Computed properties of ZrWTi2 (Fm-3m)

This crystal was derived from ZrWMo2 (Fm-3m) by replacing Mo by Ti.

The geometry is from r2SCAN (our DFT code, 500 eV cutoff) under symmetry constraints. Values from PBEsol (our DFT code) follow a separate relaxation.

Computing times, on virtual CPUs of a shared AMD EPYC server
Method | k-points | One run
r2SCAN (our DFT code) | 11×11×11 | 27 s on 1 CPU
PBEsol (our DFT code) | 11×11×11 | 19 s on 1 CPU
rSCAN (Quantum ESPRESSO) | 11×11×11 | not given
MS0 (VASP) | 11×11×11 | not given
HSE06 (our DFT code) | 9×9×9 | 34 s on 4 CPUs
One run is the wall time to compute the 4-atom cell from scratch, at fixed geometry with those k-points, plus any analysis of its bands, orbitals and charges, which differs between methods.

A machine-learned potential finds that this structure, once disturbed, distorts and gains at least 14 meV per atom. The plasma energy is the unscreened one, from the bands' slopes on the Fermi surface, which was sampled on a fine grid of its own, and not on the k-mesh. It is not the plasmon's energy, which is shifted by transitions between bands. Among metals that have been measured, Drude fits to optical data mostly come within 10% of such values for simple and noble metals. They are up to about 40% lower for transition metals and their compounds, and lower still for strongly correlated ones. Spin-orbit coupling can matter with W: in tests on metals with 5d elements, it lowered the plasma energy by 5% typically and 17% at most. The product ρλ of resistivity and mean free path follows from the Fermi surface alone, which was sampled on a fine grid of its own, and not on the k-mesh. It assumes one mean free path λ for all electrons, and gives neither ρ nor λ by itself. The smaller it is, the less resistivity a thin film's or wire's surfaces add. As a guide to real films it is rough: among metals that have been measured, fits to resistivity against thickness match it for some, and are larger for most, at times tenfold. Spin-orbit coupling can matter with W: in tests on W and Pt, it raised ρλ by 10 to 25%.

The crystal is cubic, Fm-3m (No. 225), with a = 6.556 Å. Its sites are Zr 4a (0, 0, 0); Ti 8c (1/4, 1/4, 1/4); W 4b (0, 0, 1/2).

Property | Method and value
Formation energy (eV/atom) | r2SCAN gives 0.147, PBEsol gives 0.108
Volume per atom (Å³) | r2SCAN gives 17.61, PBEsol gives 17.04
Drude plasma energy (mean over directions), in eV | r2SCAN gives 6.32, PBEsol gives 6.82
Resistivity times mean free path, ρλ (mean over directions), in 10⁻¹⁶ Ω m² | r2SCAN gives 5.24, PBEsol gives 4.56

It has no band gap in r2SCAN, and the states at the Fermi level are mainly Ti d and Zr d. It has none in HSE06 either.

At 0 K, PBEsol finds no imaginary vibration at the zone centre, though the machine-learned potential MACE-MPA-0 finds almost no stiffness against one strain. In r2SCAN it is unstable against its elements.